Relaxed structures: W3Mo2

Films of W3Mo2 with (100) faces were cut to different thicknesses. Each has the bulk's composition, and bare surfaces. Indices refer to the conventional cell of the ordered crystal (C2/m). On the cubic axes of the simpler crystal in which Mo and W aren't told apart, (100) is of the type {211}. The in-plane lattice was held at the bulk's, and all atoms relaxed.

W3Mo2 (C2/m), relaxed in LDA (VASP):
{"group": "C2/m", "cell": {"a": 12.925, "b": 4.429, "c": 2.71, "beta": 97.99}, "sites": [["Mo", "4i", 0.0999, 0, 0.3998], ["W", "2b", 0, 0.5, 0], ["W", "4i", 0.1999, 0.5, 0.798]]}

The (100) surface of W3Mo2 (C2/m), 6.4 Å film, relaxed in LDA (VASP):
5
Lattice="4.4289 0 0 0 2.7095 0 0 0 18.1187" pbc="T T F"
W 0 2.681 6.652
Mo 2.214 0.844 7.758
W 0 1.812 9.059
Mo 2.214 0.07 10.361
W 0 0.943 11.467

The (100) surface of W3Mo2 (C2/m), 12.8 Å film, relaxed in LDA (VASP):
10
Lattice="4.4289 0 0 0 2.7095 0 0 0 24.5188" pbc="T T F"
W 0 2.694 6.677
Mo 2.214 0.893 7.744
W 0 1.857 9.065
Mo 2.214 0.026 10.325
W 0 0.919 11.635
W 2.214 1.806 12.883
Mo 0 2.699 14.194
W 2.214 0.868 15.454
Mo 0 1.832 16.774
W 2.214 0.031 17.842

The (100) surface of W3Mo2 (C2/m), 19.2 Å film, relaxed in LDA (VASP):
15
Lattice="4.4289 0 0 0 2.7095 0 0 0 30.9189" pbc="T T F"
W 0 2.664 6.68
Mo 2.214 0.879 7.742
W 0 1.835 9.063
Mo 2.214 0.01 10.326
W 0 0.9 11.635
W 2.214 1.81 12.896
Mo 0 0.013 14.177
W 2.214 0.914 15.459
Mo 0 1.814 16.741
W 2.214 0.017 18.023
W 0 0.927 19.284
Mo 2.214 1.817 20.593
W 0 2.702 21.856
Mo 2.214 0.948 23.177
W 0 1.872 24.239
